Relaxed structures: ZrTiIr

Superlattices of ZrTiIr and HfTiIr were built with (001) interfaces. Each has n planes of Zr and then n of Hf, and n was varied. Indices refer to the conventional cell of the ordered crystal (Imma). On the tetragonal axes of the simpler crystal in which Ti and Ir aren't told apart, (001) is of the type {001}. Each stands free: its atoms and lattice relaxed, so the two kinds of layer share one in-plane lattice. The two pure crystals are given unstrained, in the same structure.

ZrTiIr (Imma), relaxed in GAM (VASP):
{"group": "Imma", "cell": {"a": 5.31, "b": 5.492, "c": 7.257}, "sites": [["Ir", "4a", 0, 0, 0], ["Ti", "4c", 0.25, 0.25, 0.25], ["Zr", "4e", 0, 0.25, 0.6304]]}

HfZrTi2Ir2 (Imm2), 1 + 1 superlattice, relaxed in PBEsol (Quantum ESPRESSO):
{"group": "Imm2", "cell": {"a": 5.263, "b": 5.443, "c": 7.089}, "sites": [["Hf", "2a", 0, 0, 0.6314], ["Ir", "4d", 0, 0.2501, 0.9994], ["Ti", "4c", 0.2495, 0, 0.2501], ["Zr", "2b", 0, 0.5, 0.3696]]}

HfZrTi2Ir2 (Imm2), 1 + 1 superlattice, relaxed in GAM (VASP):
{"group": "Imm2", "cell": {"a": 5.282, "b": 5.473, "c": 7.25}, "sites": [["Hf", "2a", 0, 0, 0.6302], ["Ir", "4d", 0, 0.2501, 0.9996], ["Ti", "4c", 0.2498, 0, 0.2502], ["Zr", "2b", 0, 0.5, 0.3702]]}

HfZrTi2Ir2 (Pmma), 2 + 2 superlattice, relaxed in PBEsol (Quantum ESPRESSO):
{"group": "Pmma", "cell": {"a": 5.262, "b": 5.443, "c": 7.09}, "sites": [["Hf", "2e", 0.25, 0, 0.8816], ["Ir", "4k", 0.25, 0.249, 0.2479], ["Ti", "2b", 0, 0.5, 0], ["Ti", "2c", 0, 0, 0.5], ["Zr", "2f", 0.25, 0.5, 0.62]]}

HfZrTi2Ir2 (Pmma), 2 + 2 superlattice, relaxed in GAM (VASP):
{"group": "Pmma", "cell": {"a": 5.286, "b": 5.473, "c": 7.243}, "sites": [["Hf", "2e", 0.25, 0, 0.8807], ["Ir", "4k", 0.25, 0.2489, 0.2479], ["Ti", "2b", 0, 0.5, 0], ["Ti", "2c", 0, 0, 0.5], ["Zr", "2f", 0.25, 0.5, 0.6207]]}

HfTiIr (Imma), relaxed in PBEsol (Quantum ESPRESSO):
{"group": "Imma", "cell": {"a": 5.232, "b": 5.425, "c": 7.096}, "sites": [["Hf", "4e", 0, 0.25, 0.6304], ["Ir", "4a", 0, 0, 0], ["Ti", "4c", 0.25, 0.25, 0.25]]}

HfTiIr (Imma), relaxed in GAM (VASP):
{"group": "Imma", "cell": {"a": 5.255, "b": 5.454, "c": 7.24}, "sites": [["Hf", "4e", 0, 0.25, 0.6296], ["Ir", "4a", 0, 0, 0], ["Ti", "4c", 0.25, 0.25, 0.25]]}
